ZrSnPtSe5S (Cm)

This crystal was derived from ZrSnPtS6 (Cm; itself made from SnS2 by substitution) by replacing 83.3% of the S by Se in an ordered pattern.

How was it computed?
VASP relaxed the cell in r2SCAN+rVV10, with PBE PAW potentials (S, Se, Zr_sv, Sn_d, Pt), a 450 eV cutoff, Gaussian smearing of 0.02 eV. That geometry also served for the hybrid HSE06 (VASP). A copy was also relaxed with rev-vdW-DF2 (VASP).

Computing times, on virtual CPUs of a shared Intel Xeon server
Method | k-points | One run
r2SCAN+rVV10 (VASP) | 8×5×8 | 3.1 min on 8 CPUs
rev-vdW-DF2 (VASP) | 8×5×8 | 2.8 min on 8 CPUs
MS1 (VASP) | 8×5×8 | 7.5 min on 2 CPUs
HSE06 (VASP) | 4×3×4 | 8.3 min on 16 CPUs
One run is the wall time to compute the 9-atom cell from scratch, at fixed geometry with those k-points, plus any analysis of its bands, orbitals and charges, which differs between methods.

Spin-orbit coupling is left out of the properties listed below, though the crystal holds Pt. The formation energy's elemental references include the S8 molecule.

Where are the atoms?
Monoclinic, Cm (No. 8), with a = 18.899 Å, b = 3.750 Å, c = 6.036 Å, β = 90.5°
S 2a (0.4512, 0, 0.760)
Se 2a (0.8922, 0, 0.288), 2a (0.7841, 0, 0.745), 2a (0.2208, 0, 0.256), 2a (0.0985, 0, 0.741), 2a (0.5443, 0, 0.219)
Zr 2a (0.3487, 0, 0.007)
Sn 2a (0.6676, 0, 0.990)
Pt 2a (0.9926, 0, 0.994)

What does the calculation predict?
Property | r2SCAN+rVV10 | HSE06 | rev-vdW-DF2
Band gap (eV) | 0.85 | 1.31 | 0.44
Formation energy (eV/atom) | −0.815 | n/a | −0.705
Volume per atom (Å³) | 23.77 | n/a | 23.39
Harmonic-mean electron mass (m_e) | 0.798 | n/a | 0.671
Harmonic-mean hole mass (m_e) | 0.46 | n/a | 0.32

In r2SCAN+rVV10 the gap is indirect; the valence edge is mainly Se p; the conduction edge is mainly Pt d and Se p.